Relaxed structures: GeSi6C

A uniaxial stress strained GeSi6C along [1-100]. Positive strain is tensile. Indices refer to the conventional cell of the ordered crystal (R3m). The atoms and the rest of the lattice relaxed, so that the only stress is the imposed one.

GeSi6C (R3m), relaxed in BEEF-vdW (VASP):
{"group": "R3m", "cell": {"a": 3.735, "c": 36.657}, "sites": [["C", "3a", 0, 0, 0.8784], ["Ge", "3a", 0, 0, 0.1945], ["Si", "3a", 0, 0, 0.1281], ["Si", "3a", 0, 0, 0.3744], ["Si", "3a", 0, 0, 0.4388], ["Si", "3a", 0, 0, 0.6206], ["Si", "3a", 0, 0, 0.6848], ["Si", "3a", 0, 0, 0.9304]]}

GeSi6C (R3m), relaxed in HSEsol (our DFT code):
{"group": "R3m", "cell": {"a": 3.682, "c": 36.343}, "sites": [["C", "3a", 0, 0, 0.1222], ["Ge", "3a", 0, 0, 0.8054], ["Si", "3a", 0, 0, 0.0701], ["Si", "3a", 0, 0, 0.3153], ["Si", "3a", 0, 0, 0.3796], ["Si", "3a", 0, 0, 0.561], ["Si", "3a", 0, 0, 0.6253], ["Si", "3a", 0, 0, 0.8711]]}

GeSi6C (R3m), relaxed in LDA (CP2K):
{"group": "R3m", "cell": {"a": 3.663, "c": 36.145}, "sites": [["C", "3a", 0, 0, 0.1221], ["Ge", "3a", 0, 0, 0.8055], ["Si", "3a", 0, 0, 0.0701], ["Si", "3a", 0, 0, 0.3153], ["Si", "3a", 0, 0, 0.3796], ["Si", "3a", 0, 0, 0.561], ["Si", "3a", 0, 0, 0.6253], ["Si", "3a", 0, 0, 0.8711]]}

GeSi6C (R3m), +0.8% uniaxial strain along [1-100], relaxed in r2SCAN (our DFT code):
{"group": "Cm", "cell": {"a": 6.48, "b": 3.704, "c": 12.34, "beta": 99.98}, "sites": [["C", "2a", 0.3777, 0.5, 0.6342], ["Ge", "2a", 0.1951, 0, 0.5834], ["Si", "2a", 0.1211, 0.5, 0.8614], ["Si", "2a", 0.1289, 0, 0.3855], ["Si", "2a", 0.1842, 0.5, 0.0545], ["Si", "2a", 0.3748, 0, 0.1235], ["Si", "2a", 0.4298, 0.5, 0.7904], ["Si", "2a", 0.4385, 0, 0.3171]]}

GeSi6C (R3m), +0.8% uniaxial strain along [1-100], relaxed in PBEsol (our DFT code):
{"group": "Cm", "cell": {"a": 6.459, "b": 3.69, "c": 12.334, "beta": 99.94}, "sites": [["C", "2a", 0.3776, 0.5, 0.6335], ["Ge", "2a", 0.1952, 0, 0.5842], ["Si", "2a", 0.1214, 0.5, 0.8614], ["Si", "2a", 0.129, 0, 0.3862], ["Si", "2a", 0.1839, 0.5, 0.0541], ["Si", "2a", 0.3749, 0, 0.1239], ["Si", "2a", 0.4296, 0.5, 0.7896], ["Si", "2a", 0.4384, 0, 0.3171]]}

GeSi6C (R3m), +0.8% uniaxial strain along [1-100], relaxed in BEEF-vdW (VASP):
{"group": "Cm", "cell": {"a": 6.522, "b": 3.728, "c": 12.394, "beta": 100.0}, "sites": [["C", "2a", 0.378, 0.5, 0.6352], ["Ge", "2a", 0.1949, 0, 0.5835], ["Si", "2a", 0.1212, 0.5, 0.8617], ["Si", "2a", 0.1285, 0, 0.3841], ["Si", "2a", 0.1843, 0.5, 0.0546], ["Si", "2a", 0.3747, 0, 0.123], ["Si", "2a", 0.4301, 0.5, 0.7914], ["Si", "2a", 0.4384, 0, 0.3164]]}

GeSi6C (R3m), +0.8% uniaxial strain along [1-100], relaxed in HSEsol (our DFT code):
{"group": "Cm", "cell": {"a": 6.428, "b": 3.674, "c": 12.284, "beta": 99.94}, "sites": [["C", "2a", 0.3776, 0.5, 0.6334], ["Ge", "2a", 0.1952, 0, 0.5839], ["Si", "2a", 0.1212, 0.5, 0.8612], ["Si", "2a", 0.1291, 0, 0.3864], ["Si", "2a", 0.184, 0.5, 0.0542], ["Si", "2a", 0.3749, 0, 0.1239], ["Si", "2a", 0.4296, 0.5, 0.7898], ["Si", "2a", 0.4384, 0, 0.3172]]}

GeSi6C (R3m), +0.8% uniaxial strain along [1-100], relaxed in HSE06 (our DFT code):
{"group": "Cm", "cell": {"a": 6.464, "b": 3.694, "c": 12.332, "beta": 99.96}, "sites": [["C", "2a", 0.3777, 0.5, 0.6339], ["Ge", "2a", 0.1952, 0, 0.5839], ["Si", "2a", 0.1211, 0.5, 0.8613], ["Si", "2a", 0.1289, 0, 0.3858], ["Si", "2a", 0.1841, 0.5, 0.0543], ["Si", "2a", 0.3748, 0, 0.1236], ["Si", "2a", 0.4297, 0.5, 0.7902], ["Si", "2a", 0.4384, 0, 0.3171]]}

GeSi6C (R3m), +0.8% uniaxial strain along [1-100], relaxed in LDA (CP2K):
{"group": "Cm", "cell": {"a": 6.396, "b": 3.655, "c": 12.217, "beta": 99.94}, "sites": [["C", "2a", 0.3775, 0.5, 0.6338], ["Ge", "2a", 0.195, 0, 0.5835], ["Si", "2a", 0.1212, 0.5, 0.8612], ["Si", "2a", 0.1292, 0, 0.3865], ["Si", "2a", 0.184, 0.5, 0.0542], ["Si", "2a", 0.3749, 0, 0.1238], ["Si", "2a", 0.4297, 0.5, 0.7898], ["Si", "2a", 0.4385, 0, 0.3173]]}

GeSi6C (R3m), +1.6% uniaxial strain along [1-100], relaxed in r2SCAN (our DFT code):
{"group": "Cm", "cell": {"a": 6.531, "b": 3.696, "c": 12.325, "beta": 99.99}, "sites": [["C", "2a", 0.3772, 0.5, 0.6342], ["Ge", "2a", 0.1958, 0, 0.5834], ["Si", "2a", 0.1217, 0.5, 0.8613], ["Si", "2a", 0.1292, 0, 0.3853], ["Si", "2a", 0.1836, 0.5, 0.0547], ["Si", "2a", 0.375, 0, 0.1234], ["Si", "2a", 0.4295, 0.5, 0.7906], ["Si", "2a", 0.4381, 0, 0.3173]]}

GeSi6C (R3m), +1.6% uniaxial strain along [1-100], relaxed in PBEsol (our DFT code):
{"group": "Cm", "cell": {"a": 6.51, "b": 3.682, "c": 12.318, "beta": 99.93}, "sites": [["C", "2a", 0.3773, 0.5, 0.6334], ["Ge", "2a", 0.1958, 0, 0.5842], ["Si", "2a", 0.1222, 0.5, 0.8613], ["Si", "2a", 0.1292, 0, 0.386], ["Si", "2a", 0.1832, 0.5, 0.0543], ["Si", "2a", 0.3751, 0, 0.1237], ["Si", "2a", 0.4294, 0.5, 0.7898], ["Si", "2a", 0.4378, 0, 0.3173]]}

GeSi6C (R3m), +1.6% uniaxial strain along [1-100], relaxed in BEEF-vdW (VASP):
{"group": "Cm", "cell": {"a": 6.574, "b": 3.72, "c": 12.38, "beta": 100.0}, "sites": [["C", "2a", 0.3776, 0.5, 0.6352], ["Ge", "2a", 0.1955, 0, 0.5835], ["Si", "2a", 0.1217, 0.5, 0.8616], ["Si", "2a", 0.1288, 0, 0.3839], ["Si", "2a", 0.1837, 0.5, 0.0548], ["Si", "2a", 0.3749, 0, 0.1228], ["Si", "2a", 0.4297, 0.5, 0.7916], ["Si", "2a", 0.438, 0, 0.3166]]}

GeSi6C (R3m), +1.6% uniaxial strain along [1-100], relaxed in HSEsol (our DFT code):
{"group": "Cm", "cell": {"a": 6.479, "b": 3.666, "c": 12.268, "beta": 99.94}, "sites": [["C", "2a", 0.3773, 0.5, 0.6334], ["Ge", "2a", 0.1958, 0, 0.5839], ["Si", "2a", 0.1218, 0.5, 0.8611], ["Si", "2a", 0.1293, 0, 0.3861], ["Si", "2a", 0.1834, 0.5, 0.0544], ["Si", "2a", 0.3751, 0, 0.1237], ["Si", "2a", 0.4294, 0.5, 0.7899], ["Si", "2a", 0.4379, 0, 0.3174]]}

GeSi6C (R3m), +1.6% uniaxial strain along [1-100], relaxed in HSE06 (our DFT code):
{"group": "Cm", "cell": {"a": 6.515, "b": 3.687, "c": 12.317, "beta": 99.96}, "sites": [["C", "2a", 0.3774, 0.5, 0.6339], ["Ge", "2a", 0.1959, 0, 0.5839], ["Si", "2a", 0.1216, 0.5, 0.8611], ["Si", "2a", 0.1291, 0, 0.3856], ["Si", "2a", 0.1835, 0.5, 0.0545], ["Si", "2a", 0.375, 0, 0.1234], ["Si", "2a", 0.4295, 0.5, 0.7903], ["Si", "2a", 0.438, 0, 0.3172]]}

GeSi6C (R3m), +1.6% uniaxial strain along [1-100], relaxed in LDA (CP2K):
{"group": "Cm", "cell": {"a": 6.447, "b": 3.647, "c": 12.202, "beta": 99.94}, "sites": [["C", "2a", 0.377, 0.5, 0.6338], ["Ge", "2a", 0.1957, 0, 0.5835], ["Si", "2a", 0.1219, 0.5, 0.8611], ["Si", "2a", 0.1295, 0, 0.3862], ["Si", "2a", 0.1834, 0.5, 0.0543], ["Si", "2a", 0.3751, 0, 0.1237], ["Si", "2a", 0.4295, 0.5, 0.79], ["Si", "2a", 0.438, 0, 0.3174]]}

GeSi6C (R3m), +2.4% uniaxial strain along [1-100], relaxed in r2SCAN (our DFT code):
{"group": "Cm", "cell": {"a": 6.583, "b": 3.689, "c": 12.311, "beta": 100.0}, "sites": [["C", "2a", 0.3766, 0.5, 0.6342], ["Ge", "2a", 0.1966, 0, 0.5834], ["Si", "2a", 0.1222, 0.5, 0.8612], ["Si", "2a", 0.1295, 0, 0.385], ["Si", "2a", 0.183, 0.5, 0.0549], ["Si", "2a", 0.3751, 0, 0.1232], ["Si", "2a", 0.4292, 0.5, 0.7907], ["Si", "2a", 0.4377, 0, 0.3174]]}

GeSi6C (R3m), +2.4% uniaxial strain along [1-100], relaxed in PBEsol (our DFT code):
{"group": "Cm", "cell": {"a": 6.561, "b": 3.674, "c": 12.302, "beta": 99.93}, "sites": [["C", "2a", 0.3768, 0.5, 0.6334], ["Ge", "2a", 0.1965, 0, 0.5842], ["Si", "2a", 0.123, 0.5, 0.8612], ["Si", "2a", 0.1295, 0, 0.3858], ["Si", "2a", 0.1825, 0.5, 0.0545], ["Si", "2a", 0.3752, 0, 0.1236], ["Si", "2a", 0.4292, 0.5, 0.7899], ["Si", "2a", 0.4373, 0, 0.3174]]}

GeSi6C (R3m), +2.4% uniaxial strain along [1-100], relaxed in BEEF-vdW (VASP):
{"group": "Cm", "cell": {"a": 6.625, "b": 3.713, "c": 12.367, "beta": 100.01}, "sites": [["C", "2a", 0.377, 0.5, 0.6352], ["Ge", "2a", 0.1963, 0, 0.5835], ["Si", "2a", 0.1222, 0.5, 0.8615], ["Si", "2a", 0.1292, 0, 0.3837], ["Si", "2a", 0.1832, 0.5, 0.055], ["Si", "2a", 0.375, 0, 0.1227], ["Si", "2a", 0.4294, 0.5, 0.7917], ["Si", "2a", 0.4378, 0, 0.3167]]}

GeSi6C (R3m), +2.4% uniaxial strain along [1-100], relaxed in HSEsol (our DFT code):
{"group": "Cm", "cell": {"a": 6.53, "b": 3.66, "c": 12.252, "beta": 99.94}, "sites": [["C", "2a", 0.3769, 0.5, 0.6334], ["Ge", "2a", 0.1966, 0, 0.584], ["Si", "2a", 0.1224, 0.5, 0.861], ["Si", "2a", 0.1295, 0, 0.3859], ["Si", "2a", 0.1828, 0.5, 0.0546], ["Si", "2a", 0.3752, 0, 0.1235], ["Si", "2a", 0.4293, 0.5, 0.7901], ["Si", "2a", 0.4374, 0, 0.3175]]}

GeSi6C (R3m), +2.4% uniaxial strain along [1-100], relaxed in HSE06 (our DFT code):
{"group": "Cm", "cell": {"a": 6.566, "b": 3.681, "c": 12.302, "beta": 99.97}, "sites": [["C", "2a", 0.3769, 0.5, 0.6339], ["Ge", "2a", 0.1967, 0, 0.5839], ["Si", "2a", 0.1221, 0.5, 0.861], ["Si", "2a", 0.1294, 0, 0.3853], ["Si", "2a", 0.183, 0.5, 0.0547], ["Si", "2a", 0.3751, 0, 0.1233], ["Si", "2a", 0.4292, 0.5, 0.7905], ["Si", "2a", 0.4375, 0, 0.3173]]}

GeSi6C (R3m), +2.4% uniaxial strain along [1-100], relaxed in LDA (CP2K):
{"group": "Cm", "cell": {"a": 6.498, "b": 3.64, "c": 12.187, "beta": 99.95}, "sites": [["C", "2a", 0.3764, 0.5, 0.6338], ["Ge", "2a", 0.1964, 0, 0.5836], ["Si", "2a", 0.1225, 0.5, 0.8609], ["Si", "2a", 0.1298, 0, 0.386], ["Si", "2a", 0.1828, 0.5, 0.0545], ["Si", "2a", 0.3753, 0, 0.1235], ["Si", "2a", 0.4293, 0.5, 0.7901], ["Si", "2a", 0.4376, 0, 0.3175]]}

GeSi6C (R3m), +2.4% uniaxial strain along [1-100], other dimensions held, relaxed in r2SCAN (our DFT code):
{"group": "Cm", "cell": {"a": 6.583, "b": 3.712, "c": 12.364, "beta": 100.22}, "sites": [["C", "2a", 0.3767, 0.5, 0.6345], ["Ge", "2a", 0.1961, 0, 0.5834], ["Si", "2a", 0.1222, 0.5, 0.8611], ["Si", "2a", 0.1293, 0, 0.3849], ["Si", "2a", 0.1832, 0.5, 0.0548], ["Si", "2a", 0.375, 0, 0.1231], ["Si", "2a", 0.4296, 0.5, 0.7908], ["Si", "2a", 0.4379, 0, 0.3173]]}

GeSi6C (R3m), +2.4% uniaxial strain along [1-100], other dimensions held, relaxed in PBEsol (our DFT code):
{"group": "Cm", "cell": {"a": 6.561, "b": 3.699, "c": 12.359, "beta": 100.19}, "sites": [["C", "2a", 0.3768, 0.5, 0.6338], ["Ge", "2a", 0.1959, 0, 0.5842], ["Si", "2a", 0.1229, 0.5, 0.8611], ["Si", "2a", 0.1293, 0, 0.3856], ["Si", "2a", 0.1828, 0.5, 0.0545], ["Si", "2a", 0.3751, 0, 0.1235], ["Si", "2a", 0.4296, 0.5, 0.79], ["Si", "2a", 0.4374, 0, 0.3174]]}

GeSi6C (R3m), +2.4% uniaxial strain along [1-100], other dimensions held, relaxed in BEEF-vdW (VASP):
{"group": "Cm", "cell": {"a": 6.625, "b": 3.735, "c": 12.417, "beta": 100.24}, "sites": [["C", "2a", 0.377, 0.5, 0.6355], ["Ge", "2a", 0.1958, 0, 0.5835], ["Si", "2a", 0.1222, 0.5, 0.8615], ["Si", "2a", 0.129, 0, 0.3835], ["Si", "2a", 0.1834, 0.5, 0.0549], ["Si", "2a", 0.3749, 0, 0.1226], ["Si", "2a", 0.4298, 0.5, 0.7918], ["Si", "2a", 0.4379, 0, 0.3166]]}

GeSi6C (R3m), +2.4% uniaxial strain along [1-100], other dimensions held, relaxed in HSEsol (our DFT code):
{"group": "Cm", "cell": {"a": 6.53, "b": 3.682, "c": 12.308, "beta": 100.19}, "sites": [["C", "2a", 0.3769, 0.5, 0.6337], ["Ge", "2a", 0.1961, 0, 0.5839], ["Si", "2a", 0.1224, 0.5, 0.861], ["Si", "2a", 0.1293, 0, 0.3858], ["Si", "2a", 0.183, 0.5, 0.0545], ["Si", "2a", 0.3751, 0, 0.1235], ["Si", "2a", 0.4296, 0.5, 0.7902], ["Si", "2a", 0.4375, 0, 0.3174]]}

GeSi6C (R3m), +2.4% uniaxial strain along [1-100], other dimensions held, relaxed in HSE06 (our DFT code):
{"group": "Cm", "cell": {"a": 6.566, "b": 3.702, "c": 12.356, "beta": 100.2}, "sites": [["C", "2a", 0.3769, 0.5, 0.6342], ["Ge", "2a", 0.1961, 0, 0.5839], ["Si", "2a", 0.1222, 0.5, 0.861], ["Si", "2a", 0.1293, 0, 0.3852], ["Si", "2a", 0.1832, 0.5, 0.0546], ["Si", "2a", 0.3751, 0, 0.1232], ["Si", "2a", 0.4296, 0.5, 0.7905], ["Si", "2a", 0.4377, 0, 0.3173]]}

GeSi6C (R3m), +2.4% uniaxial strain along [1-100], other dimensions held, relaxed in LDA (CP2K):
{"group": "Cm", "cell": {"a": 6.497, "b": 3.663, "c": 12.241, "beta": 100.19}, "sites": [["C", "2a", 0.3765, 0.5, 0.6341], ["Ge", "2a", 0.1959, 0, 0.5835], ["Si", "2a", 0.1225, 0.5, 0.8609], ["Si", "2a", 0.1296, 0, 0.3859], ["Si", "2a", 0.183, 0.5, 0.0545], ["Si", "2a", 0.3752, 0, 0.1234], ["Si", "2a", 0.4297, 0.5, 0.7902], ["Si", "2a", 0.4377, 0, 0.3175]]}
